Tetragonal La2IrO5 from first principles

The starting structure is a calculated one from the Open Quantum Materials Database.

r2SCAN: meta-GGA DFT (VASP), gave the structure
PBEsol: plane-wave DFT (VASP), relaxed for itself
MACE-MPA-0: machine-learned potential, relaxed for itself

Computing times, on virtual CPUs of a shared AMD EPYC server
Method | k-points | One run
r2SCAN (VASP) | 7×7×7 | 4.1 min on 16 CPUs
PBEsol (VASP) | 7×7×7 | 5 min on 8 CPUs
OFR2 (VASP) | 7×7×7 | 5.1 min on 8 CPUs
MACE-MPA-0 | n/a | under 1 s on 1 CPU
One run is the wall time to compute the 16-atom cell from scratch, at fixed geometry with those k-points, plus any analysis of its bands, orbitals and charges, which differs between methods.

The density of states is a broadened average over interpolated bands, and can be 20% or more from the value at the Fermi level itself.

The crystal is tetragonal (I4/m). Its primitive cell in extended XYZ format, in Å:
16
Lattice="-4.5552 -2.8496 -4.5552 4.5552 -2.8496 4.5552 -4.5552 2.8496 4.5552" pbc="T T T"
O -4.555 -1.425 0
O 0 -1.425 4.555
O -5.422 -1.41 2.833
O 0.867 -1.44 1.722
O -1.722 -4.259 0.867
O -2.833 1.41 3.688
O 0.867 -4.259 1.722
O -5.422 1.41 2.833
O -2.833 -1.41 3.688
O -1.722 -1.44 0.867
La -0.941 0 2.884
La -3.614 -2.85 1.671
La -6.226 0 0.941
La 1.671 -2.85 3.614
Ir 0 -4.163 0
Ir 0 -1.536 0

At 0 K, MACE-MPA-0 finds no imaginary vibration at the zone centre.

Property | r2SCAN | PBEsol | MACE-MPA-0
Formation energy (eV/atom) | −2.685 | −2.541 | −2.620
Volume per atom (Å³) | 14.78 | 14.39 | 15.28
Bulk modulus (GPa) | n/a | n/a | 122
Density of states within 0.4 eV of E_F (states/eV per atom) | 0.60 | 0.58 | n/a

It has no band gap in r2SCAN, and the states at the Fermi level are mainly Ir d and O p. r2SCAN in the program GPAW has no result, as it didn't converge within the allowed steps. The hybrid HSE06 in the program VASP has no result, as it failed a test of convergence.